TiNbCu6 (Pmm2)

TiNbCu6 was built from TiTaCu6 (Pmm2; itself made from TiCu3 by substitution) by replacing Ta by Nb.

We optimised the atoms and lattice with plane-wave r2SCAN in VASP, keeping the symmetry. For comparison we relaxed it with the machine-learned potential PET-OMAD-S.

Computing times, on virtual CPUs of a shared AMD EPYC server
Method | k-points | One run
r2SCAN (VASP) | 9×7×9 | not given
r2SCAN (GPAW) | 9×7×9 | 3.8 min on 8 CPUs
rSCAN (GPAW) | 9×7×9 | 5.9 min on 8 CPUs
PET-OMAD-S | n/a | under 1 s on 1 CPU
One run is the wall time to compute the 8-atom cell from scratch, at fixed geometry with those k-points, plus any analysis of its bands, orbitals and charges, which differs between methods.

The density of states is a broadened average over interpolated bands, and can be 20% or more from the value at the Fermi level itself.

Method | Formation energy (eV/atom) | Volume per atom (Å³) | Bulk modulus (GPa) | Density of states at E_F (states/eV per atom)
r2SCAN | −0.003 | 12.90 | n/a | 0.48
PET-OMAD-S | −0.021 | 12.69 | 155 | n/a

It has no band gap in r2SCAN, and the states at the Fermi level are mainly Cu d, Ti d and Nb d.

At 0 K, PET-OMAD-S finds no imaginary vibration in a supercell of 64 atoms.

data_TiNbCu6
_symmetry_space_group_name_H-M 'Pmm2'
_symmetry_Int_Tables_number 25
_cell_length_a 4.279
_cell_length_b 5.542
_cell_length_c 4.351
_cell_angle_alpha 90
_cell_angle_beta 90
_cell_angle_gamma 90
loop_
_atom_site_label
_atom_site_fract_x
_atom_site_fract_y
_atom_site_fract_z
Ti1 0.5 0.5 0.6691
Cu1 0 0.2575 0.8257
Cu2 0.5 0.2498 0.1739
Cu3 0.5 0 0.6936
Cu4 0 0.5 0.3108
Nb1 0 0 0.3272